Crystal record: MgGa2Ge2 (I4/mmm)

MgGa2Ge2 was derived from MgGa2Al2 (I4/mmm) by replacing Al by Ge.

Method
Structure relaxed by r2SCAN in our DFT code. Relaxed separately: PBEsol (our DFT code) and the machine-learned potential MACE-MPA-0.

Computing times, on virtual CPUs of a shared AMD EPYC server
Method | k-points | One run
r2SCAN (our DFT code) | 10×10×10 | 43 s on 1 CPU
r2SCAN (GPAW) | 10×10×10 | not given
PBEsol (our DFT code) | 10×10×10 | 22 s on 1 CPU
r2SCAN+SOC (our DFT code) | 10×10×10 | 96 s on 1 CPU
mBEEF (VASP) | 10×10×10 | not given
HSE06 (our DFT code) | 8×8×8 | 37 s on 6 CPUs
MACE-MPA-0 | n/a | under 1 s on 1 CPU
One run is the wall time to compute the 5-atom cell from scratch, at fixed geometry with those k-points, plus any analysis of its bands, orbitals and charges, which differs between methods.

A machine-learned potential finds that this structure, once disturbed, distorts and gains at least 66 meV per atom. The density of states is a broadened average over interpolated bands, and can be 20% or more from the value at the Fermi level itself.

Structure
The crystal is tetragonal (I4/mmm). Its primitive cell in POSCAR format:
MgGa2Ge2
1.0
0 -4.4288 0
-4.4288 0 0
2.2144 -2.2144 -5.1628
Mg Ge Ga
1 2 2
Direct
0 0 0
0.75 0.75 0.5
0.25 0.25 0.5
0.3835 0.6165 0.2329
0.6165 0.3835 0.7671

Properties
Formation energy (eV/atom): r2SCAN gives 0.181, PBEsol gives 0.078, MACE-MPA-0 gives 0.085
Volume per atom (Å³): r2SCAN gives 20.25, PBEsol gives 20.08, MACE-MPA-0 gives 21.00
Density of states at E_F (states/eV per atom): r2SCAN gives 0.32, PBEsol gives 0.35
Highest phonon at Γ (cm⁻¹): PBEsol gives 264, MACE-MPA-0 gives 210

It has no band gap in r2SCAN. It has none in HSE06 either.

Stability
At 0 K, PBEsol finds almost no stiffness against one strain. In r2SCAN it is unstable against its elements.